Relaxed structures: SnSi2Ge3

One point defect at a time was put into SnSi2Ge3: Si-on-Ge antisite (site 1 of 6); Ge-on-Sn antisite (site 2 of 2); Sn interstitial. The perfect cell has 24 atoms. Its lattice was held, and the atoms relaxed.

SnSi2Ge3 (P1), relaxed in PBEsol (GPAW):
24
Lattice="0 8.1144 0 2.3489 -4.0572 -6.6294 -8.1955 -2.0286 -6.6203" pbc="T T T"
Si -7.017 0.001 -9.93
Si -7.017 4.058 -9.93
Ge -4.748 0 -9.016
Ge -4.748 4.057 -9.016
Sn -0.367 -2.03 -8.794
Sn -0.367 2.028 -8.794
Si -4.345 -2.028 -7.712
Si -4.345 2.029 -7.712
Ge -2.06 -2.028 -6.806
Ge -2.06 2.029 -6.806
Ge -5.932 -2.03 -5.933
Ge -5.932 2.027 -5.933
Si -1.51 0 -5.545
Si -1.51 4.058 -5.545
Ge 0.812 0.001 -4.697
Ge 0.812 4.058 -4.697
Sn -5.478 -0.002 -4.429
Sn -5.478 4.055 -4.429
Ge -3.005 -0.002 -3.704
Ge -3.005 4.056 -3.704
Ge -0.265 2.03 -1.331
Ge -0.265 6.087 -1.331
Si -0.002 0.002 -0.004
Si -0.002 4.059 -0.004

A neutral Si-on-Ge antisite (site 1 of 6) in SnSi2Ge3 (P1), 24-atom cell, relaxed in PBEsol (GPAW):
24
Lattice="0 8.1144 0 2.3489 -4.0572 -6.6294 -8.1955 -2.0286 -6.6203" pbc="T T T"
Ge -4.746 0.008 -9.02
Ge -4.759 4.052 -9.021
Sn -0.367 -2.03 -8.793
Sn -0.368 2.024 -8.791
Si -4.36 -2.03 -7.711
Si -4.343 2.032 -7.709
Ge -2.064 -2.032 -6.805
Ge -2.056 2.034 -6.799
Si 2.328 4.058 -6.609
Ge -5.942 -2.029 -5.924
Ge -5.932 2.025 -5.934
Si -1.513 -0.001 -5.547
Si -1.472 4.06 -5.532
Ge 0.811 0.001 -4.703
Si 0.812 4.06 -4.698
Sn -5.476 0 -4.425
Sn -5.467 4.052 -4.43
Ge -3.002 -0.004 -3.702
Ge -2.99 4.055 -3.706
Si 1.174 2.058 -3.328
Si 1.168 6.06 -3.329
Ge -0.264 2.032 -1.332
Ge -0.266 6.085 -1.333
Si -0.002 4.059 -0.007

A neutral Ge-on-Sn antisite (site 2 of 2) in SnSi2Ge3 (P1), 24-atom cell, relaxed in PBEsol (GPAW):
24
Lattice="0 8.1144 0 2.3489 -4.0572 -6.6294 -8.1955 -2.0286 -6.6203" pbc="T T T"
Si -6.992 -4.057 -9.943
Si -7.014 0.002 -9.93
Ge -4.687 4.058 -9.089
Ge -4.74 0 -9.02
Sn -0.386 -2.056 -8.815
Sn -0.351 2.054 -8.798
Si -4.341 -2.024 -7.711
Si -4.347 2.024 -7.713
Ge -2.058 -2.025 -6.809
Ge -2.057 2.026 -6.81
Si -8.161 -2.012 -6.605
Si 2.346 -0.014 -6.625
Ge -5.896 -1.957 -5.868
Ge -5.917 1.954 -5.876
Si -1.561 0 -5.528
Si -1.516 4.058 -5.543
Ge 0.783 0.001 -4.694
Ge 0.813 4.058 -4.704
Ge -5.499 -0.001 -4.447
Sn -5.465 4.055 -4.431
Ge -3.149 -0.008 -3.742
Ge -2.99 4.062 -3.684
Ge -0.278 2.019 -1.343
Ge -0.222 6.098 -1.324

A neutral Sn interstitial in SnSi2Ge3 (P1), 24-atom cell, relaxed in PBEsol (GPAW) (doubtful: the result may have an error that comes from the set-up or the analysis):
25
Lattice="0 8.1144 0 2.3489 -4.0572 -6.6294 -8.1955 -2.0286 -6.6203" pbc="T T T"
Si -6.864 -0.196 -10.168
Ge -4.638 3.635 -9.463
Ge -4.61 -0.294 -9.315
Si -4.431 -2.447 -8.178
Si -4.219 1.711 -8.021
Sn -0.404 -0.597 -7.631
Ge -2.237 -2.555 -7.223
Ge -1.936 1.872 -7.196
Ge -5.921 -2.283 -6.314
Ge -5.841 1.808 -6.286
Si -1.471 3.759 -5.807
Ge -2.805 -1.16 -5.247
Si -1.236 0.622 -5.131
Ge 0.865 3.764 -5.052
Ge 1.093 -0.195 -4.879
Sn -5.267 -0.247 -4.842
Sn -5.395 3.838 -4.766
Ge -2.957 3.584 -3.922
Si 1.28 5.761 -3.676
Sn -2.64 1.064 -2.913
Sn -2.636 6.06 -2.732
Ge -0.261 1.728 -1.683
Ge -0.194 5.816 -1.718
Si 0.062 3.794 -0.351
Si 0.018 7.818 -0.367
